Relaxed structures: LaCoC2

The amount of Rh in LaCoC2 was varied, by putting it in place of one Co atom in cells of 32 and 16 atoms. In each cell the atoms and the lattice relaxed.

LaCoC2 (P41), relaxed in r2SCANh+SOC (our DFT code):
{"group": "P4_1", "cell": {"a": 3.856, "c": 14.436}, "sites": [["C", "4a", 0.1558, 0.3532, 0.6145], ["C", "4a", 0.3415, 0.6374, 0.2885], ["Co", "4a", 0.3484, 0.6425, 0.1533], ["La", "4a", 0.1467, 0.1481, 0.9998]]}

Rh substituting for Co in LaCoC2 (P41), 12.5% Rh, relaxed in r2SCAN (our DFT code):
32
Lattice="-3.9011 3.8544 0.0056 -3.9022 -3.8556 0.0043 3.8828 0.0032 14.5667" pbc="T T T"
C -5.364 -1.327 0.53
C -1.293 -1.323 0.482
C -4.41 2.493 1.599
C -4.619 -1.372 1.657
Rh -2.556 -1.388 2.239
Co -2.571 2.473 2.252
La -4.487 0.559 3.672
La -0.592 0.553 3.666
C -2.575 2.47 4.208
C -2.602 -1.414 4.334
C -2.539 3.271 5.321
C -2.542 -0.561 5.383
Co -2.518 -2.523 5.94
Co -2.518 1.368 5.898
La -4.49 -0.564 7.311
La -0.582 -0.557 7.309
C -2.508 -2.545 7.876
C -2.509 1.339 7.856
C -3.313 1.371 8.956
C 0.588 1.369 8.968
Co -1.367 -2.462 9.527
Co -1.376 1.389 9.524
La -3.337 -0.557 10.922
La 0.569 -0.558 10.921
C -1.337 -2.456 11.476
C -1.346 1.386 11.469
C -1.385 0.58 12.57
C 2.52 0.585 12.565
Co -1.431 -1.351 13.146
Co -1.377 2.505 13.123
La 0.563 -3.263 14.529
La 0.566 0.543 14.537

Rh substituting for Co in LaCoC2 (P41), 12.5% Rh, relaxed in PBEsol (our DFT code):
32
Lattice="-3.8564 3.8131 0.0048 -3.858 -3.8147 0.0031 3.8422 0.004 14.4714" pbc="T T T"
C -5.306 -1.324 0.518
C -1.292 -1.32 0.474
C -4.545 -1.368 1.645
C -4.351 2.455 1.594
Rh -2.519 -1.394 2.227
Co -2.528 2.426 2.241
La -0.572 0.53 3.649
La -4.421 0.538 3.655
C -2.53 2.438 4.174
C -2.56 -1.404 4.292
C -2.499 -0.543 5.346
C -2.497 3.25 5.288
Co -2.468 -2.489 5.897
Co -2.47 1.358 5.86
La -4.421 -0.546 7.266
La -0.559 -0.54 7.266
C -2.47 -2.506 7.817
C -2.473 1.335 7.797
C -3.29 1.366 8.898
C 0.567 1.363 8.909
Co -1.355 -2.415 9.463
Co -1.362 1.395 9.458
La -3.308 -0.535 10.854
La 0.553 -0.535 10.856
C -1.331 -2.422 11.393
C -1.341 1.379 11.385
C -1.378 0.561 12.487
C 2.483 0.566 12.483
Co -1.374 2.475 13.036
Co -1.432 -1.34 13.058
La 0.543 -3.242 14.436
La 0.545 0.528 14.447

Rh substituting for Co in LaCoC2 (P41), 12.5% Rh, relaxed in GAM (VASP):
32
Lattice="-3.9279 3.8836 0.0054 -3.9289 -3.8847 0.0037 3.9113 0.0037 14.7576" pbc="T T T"
C -1.318 -1.348 0.509
C -5.398 -1.354 0.552
C -4.451 2.496 1.619
C -4.641 -1.397 1.67
Rh -2.561 -1.418 2.276
Co -2.577 2.472 2.276
La -0.575 0.544 3.715
La -4.491 0.552 3.722
C -2.571 2.487 4.27
C -2.601 -1.43 4.394
C -2.539 -0.578 5.443
C -2.535 3.286 5.377
Co -2.511 -2.528 6.022
Co -2.511 1.385 5.973
La -4.506 -0.548 7.404
La -0.569 -0.543 7.402
C -2.52 -2.545 7.985
C -2.52 1.365 7.963
C -3.325 1.396 9.058
C 0.601 1.395 9.073
Co -1.392 -2.461 9.649
Co -1.398 1.42 9.647
La -3.383 -0.551 11.063
La 0.548 -0.554 11.06
C -1.368 -2.473 11.633
C -1.377 1.403 11.629
C -1.412 0.596 12.724
C 2.518 0.599 12.719
Co -1.459 -1.37 13.32
Co -1.406 2.516 13.309
La 0.556 0.538 14.724
La -3.373 0.574 14.72

Rh substituting for Co in LaCoC2 (P41), 12.5% Rh, relaxed in r2SCAN+rVV10 (our DFT code):
32
Lattice="-3.8886 3.8411 0.0054 -3.8899 -3.8425 0.0039 3.8716 0.0036 14.536" pbc="T T T"
C -5.349 -1.323 0.527
C -1.291 -1.319 0.48
C -4.394 2.483 1.597
C -4.602 -1.369 1.654
Rh -2.547 -1.385 2.234
Co -2.562 2.462 2.248
La -0.59 0.549 3.66
La -4.473 0.556 3.665
C -2.565 2.46 4.198
C -2.594 -1.411 4.322
C -2.53 3.262 5.311
C -2.532 -0.557 5.372
Co -2.507 -2.513 5.926
Co -2.507 1.364 5.885
La -4.473 -0.562 7.295
La -0.577 -0.555 7.294
C -2.499 1.335 7.837
C -2.497 -2.535 7.858
C -3.304 1.367 8.938
C 0.585 1.365 8.95
Co -1.362 -2.451 9.505
Co -1.37 1.386 9.503
La -3.325 -0.553 10.899
La 0.568 -0.554 10.899
C -1.341 1.383 11.442
C -1.332 -2.445 11.45
C -1.381 0.576 12.544
C 2.512 0.581 12.539
Co -1.429 -1.346 13.118
Co -1.372 2.496 13.094
La 0.56 -3.25 14.498
La 0.563 0.54 14.507

Rh substituting for Co in LaCoC2 (P41), 12.5% Rh, relaxed in HSE06 (our DFT code):
32
Lattice="-3.8803 3.8401 0.0046 -3.8829 -3.8427 0.0027 3.8678 0.0049 14.5094" pbc="T T T"
C -5.352 -1.311 0.537
C -1.301 -1.307 0.49
C -4.405 2.493 1.597
C -4.602 -1.357 1.653
Rh -2.548 -1.37 2.224
Co -2.56 2.479 2.239
La -0.59 0.562 3.648
La -4.467 0.56 3.652
C -2.571 2.448 4.197
C -2.587 -1.419 4.308
C -2.527 3.233 5.309
C -2.528 -0.592 5.368
Co -2.515 -2.523 5.91
Co -2.513 1.349 5.873
La -4.468 -0.572 7.27
La -0.578 -0.566 7.269
C -2.479 -2.546 7.846
C -2.48 1.321 7.827
C -3.268 1.358 8.928
C 0.614 1.358 8.94
Co -1.349 -2.468 9.485
Co -1.358 1.37 9.482
La -3.311 -0.56 10.868
La 0.573 -0.562 10.867
C -1.321 -2.436 11.433
C -1.328 1.395 11.428
C -1.373 0.606 12.528
C 2.509 0.61 12.525
Co -1.412 -1.335 13.084
Co -1.363 2.507 13.074
La 0.562 -3.243 14.458
La 0.566 0.557 14.465

Rh substituting for Co in LaCoC2 (P41), 12.5% Rh, relaxed in r2SCANh+SOC (our DFT code):
32
Lattice="-3.8932 3.8479 0.0054 -3.895 -3.8498 0.0038 3.8766 0.0041 14.5326" pbc="T T T"
C -5.363 -1.32 0.535
C -1.296 -1.316 0.485
C -4.409 2.492 1.596
C -4.616 -1.366 1.654
Rh -2.553 -1.38 2.231
Co -2.567 2.475 2.243
La -4.48 0.56 3.661
La -0.592 0.557 3.655
C -2.574 2.459 4.201
C -2.596 -1.418 4.322
C -2.534 3.251 5.312
C -2.536 -0.578 5.375
Co -2.518 -2.522 5.923
Co -2.517 1.36 5.883
La -4.483 -0.566 7.289
La -0.581 -0.56 7.287
C -2.497 1.332 7.84
C -2.495 -2.545 7.859
C -3.292 1.366 8.938
C 0.602 1.366 8.951
Co -1.361 -2.464 9.502
Co -1.37 1.381 9.5
La -3.328 -0.558 10.892
La 0.569 -0.56 10.891
C -1.34 1.391 11.444
C -1.332 -2.445 11.452
C -1.382 0.594 12.544
C 2.514 0.599 12.54
Co -1.424 -1.344 13.111
Co -1.372 2.505 13.092
La 0.563 -3.253 14.488
La 0.565 0.547 14.496

Rh substituting for Co in LaCoC2 (P41), 25% Rh, relaxed in r2SCAN (our DFT code):
16
Lattice="3.9357 0.0004 -0.0104 0.0003 3.8497 0.0015 -0.0394 0.0058 14.685" pbc="T T T"
C 2.569 2.523 0.438
C 3.302 2.485 1.568
Rh 1.329 2.469 2.276
La 3.329 0.553 3.717
C 1.321 2.447 4.366
C 1.358 3.293 5.434
Co 1.373 1.356 5.994
La 3.326 3.297 7.379
C 1.387 1.329 7.939
C 0.584 1.373 9.038
Co 2.543 1.394 9.594
La 0.563 3.297 10.993
C 2.577 1.391 11.536
C 2.534 0.576 12.632
Co 2.508 2.496 13.192
La 0.562 0.567 14.607

Rh substituting for Co in LaCoC2 (P41), 25% Rh, relaxed in PBEsol (our DFT code):
16
Lattice="3.891 0.0003 -0.0093 0.0002 3.8091 0.0025 -0.0349 0.0094 14.5846" pbc="T T T"
C 2.529 2.485 0.433
C 3.279 2.446 1.566
Rh 1.326 2.422 2.263
La 3.305 0.53 3.701
C 1.319 2.418 4.325
C 1.358 3.272 5.397
Co 1.378 1.35 5.955
La 3.306 3.276 7.332
C 1.38 1.328 7.88
C 0.562 1.371 8.978
Co 2.511 1.404 9.527
La 0.548 3.281 10.926
C 2.538 1.387 11.451
C 2.497 0.56 12.547
Co 2.465 2.469 13.102
La 0.541 0.552 14.514

Rh substituting for Co in LaCoC2 (P41), 25% Rh, relaxed in GAM (VASP):
16
Lattice="3.9638 -0.0002 -0.0085 -0.0003 3.8796 0.0023 -0.032 0.0086 14.8683" pbc="T T T"
C 2.577 2.525 0.473
C 3.328 2.486 1.595
Rh 1.349 2.468 2.3
La 3.375 0.541 3.764
C 1.344 2.466 4.416
C 1.386 3.308 5.483
Co 1.412 1.38 6.06
La 3.366 3.342 7.467
C 1.406 1.356 8.04
C 0.605 1.402 9.135
Co 2.55 1.428 9.721
La 0.552 3.337 11.131
C 2.579 1.409 11.697
C 2.541 0.594 12.787
Co 2.518 2.509 13.375
La 0.556 0.554 14.789

Rh substituting for Co in LaCoC2 (P41), 25% Rh, relaxed in r2SCAN+rVV10 (our DFT code):
16
Lattice="3.9233 0.0004 -0.0103 0.0004 3.836 0.0018 -0.0392 0.0069 14.6543" pbc="T T T"
C 2.559 2.514 0.436
C 3.293 2.475 1.567
Rh 1.326 2.458 2.271
La 3.318 0.549 3.711
C 1.317 2.438 4.355
C 1.354 3.284 5.424
Co 1.37 1.353 5.981
La 3.318 3.286 7.363
C 1.385 1.325 7.922
C 0.58 1.37 9.02
Co 2.536 1.392 9.573
La 0.562 3.289 10.972
C 2.568 1.389 11.51
C 2.525 0.573 12.607
Co 2.498 2.487 13.163
La 0.558 0.566 14.578

Rh substituting for Co in LaCoC2 (P41), 25% Rh, relaxed in HSE06 (our DFT code):
16
Lattice="3.9131 0.0021 -0.0064 0.002 3.8382 0.0014 -0.0243 0.0052 14.6332" pbc="T T T"
C 2.541 2.536 0.455
C 3.283 2.5 1.568
Rh 1.323 2.482 2.262
La 3.311 0.569 3.713
C 1.313 2.432 4.344
C 1.352 3.25 5.424
Co 1.362 1.34 5.969
La 3.309 3.27 7.347
C 1.401 1.306 7.915
C 0.615 1.355 9.015
Co 2.543 1.369 9.56
La 0.577 3.274 10.945
C 2.58 1.397 11.503
C 2.53 0.602 12.602
Co 2.511 2.499 13.147
La 0.57 0.583 14.54
